Relaxed structures: CsNbCl6

In CsNbCl6, one Nb atom in 4 was replaced by Zr, Hf or W. All runs used one cell of 32 atoms, in which the atoms and the lattice relaxed.

CsNbCl6 (R-3m), relaxed in r2SCAN:
{"group": "R-3m", "cell": {"a": 6.924, "c": 18.864}, "sites": [["Cl", "18h", 0.0111, 0.5055, 0.0943], ["Cs", "3a", 0, 0, 0], ["Nb", "3b", 0, 0, 0.5]]}

CsNbCl6 (R-3m), relaxed in PBEsol:
{"group": "R-3m", "cell": {"a": 6.848, "c": 18.675}, "sites": [["Cl", "18h", 0.0091, 0.5046, 0.0939], ["Cs", "3a", 0, 0, 0], ["Nb", "3b", 0, 0, 0.5]]}

Zr substituting for Nb in CsNbCl6 (R-3m), 1 in 4, spin-polarized, relaxed in r2SCAN:
{"group": "R-3m", "cell": {"a": 13.857, "c": 18.902}, "sites": [["Cl", "18h", 0.0835, 0.167, 0.5762], ["Cl", "18h", 0.0857, 0.1714, 0.762], ["Cl", "36i", 0.006, 0.2534, 0.9059], ["Cs", "3a", 0, 0, 0], ["Cs", "9e", 0, 0.5, 0], ["Nb", "9d", 0, 0.5, 0.5], ["Zr", "3b", 0, 0, 0.5]]}

Zr substituting for Nb in CsNbCl6 (R-3m), 1 in 4, spin-polarized, relaxed in PBEsol:
{"group": "R-3m", "cell": {"a": 13.686, "c": 18.695}, "sites": [["Cl", "18h", 0.0839, 0.1678, 0.5766], ["Cl", "18h", 0.0852, 0.1704, 0.7616], ["Cl", "36i", 0.0049, 0.2529, 0.9064], ["Cs", "3a", 0, 0, 0], ["Cs", "9e", 0, 0.5, 0], ["Nb", "9d", 0, 0.5, 0.5], ["Zr", "3b", 0, 0, 0.5]]}

Hf substituting for Nb in CsNbCl6 (R-3m), 1 in 4, spin-polarized, relaxed in r2SCAN:
{"group": "R-3m", "cell": {"a": 13.85, "c": 18.882}, "sites": [["Cl", "18h", 0.0829, 0.1658, 0.5755], ["Cl", "18h", 0.0858, 0.1715, 0.7619], ["Cl", "36i", 0.0059, 0.2533, 0.9059], ["Cs", "3a", 0, 0, 0], ["Cs", "9e", 0, 0.5, 0], ["Hf", "3b", 0, 0, 0.5], ["Nb", "9d", 0, 0.5, 0.5]]}

Hf substituting for Nb in CsNbCl6 (R-3m), 1 in 4, spin-polarized, relaxed in PBEsol:
{"group": "R-3m", "cell": {"a": 13.683, "c": 18.682}, "sites": [["Cl", "18h", 0.0834, 0.1669, 0.576], ["Cl", "18h", 0.0852, 0.1705, 0.7614], ["Cl", "36i", 0.0048, 0.2527, 0.9063], ["Cs", "3a", 0, 0, 0], ["Cs", "9e", 0, 0.5, 0], ["Hf", "3b", 0, 0, 0.5], ["Nb", "9d", 0, 0.5, 0.5]]}

W substituting for Nb in CsNbCl6 (R-3m), 1 in 4, spin-polarized, relaxed in r2SCAN:
{"group": "R-3m", "cell": {"a": 13.823, "c": 18.826}, "sites": [["Cl", "18h", 0.0795, 0.159, 0.5716], ["Cl", "18h", 0.0862, 0.1724, 0.7604], ["Cl", "36i", 0.005, 0.2522, 0.9056], ["Cs", "3a", 0, 0, 0], ["Cs", "9e", 0, 0.5, 0], ["Nb", "9d", 0, 0.5, 0.5], ["W", "3b", 0, 0, 0.5]]}

W substituting for Nb in CsNbCl6 (R-3m), 1 in 4, spin-polarized, relaxed in PBEsol:
{"group": "R-3m", "cell": {"a": 13.649, "c": 18.629}, "sites": [["Cl", "18h", 0.0801, 0.1602, 0.5718], ["Cl", "18h", 0.0856, 0.1713, 0.7597], ["Cl", "36i", 0.0036, 0.2516, 0.906], ["Cs", "3a", 0, 0, 0], ["Cs", "9e", 0, 0.5, 0], ["Nb", "9d", 0, 0.5, 0.5], ["W", "3b", 0, 0, 0.5]]}
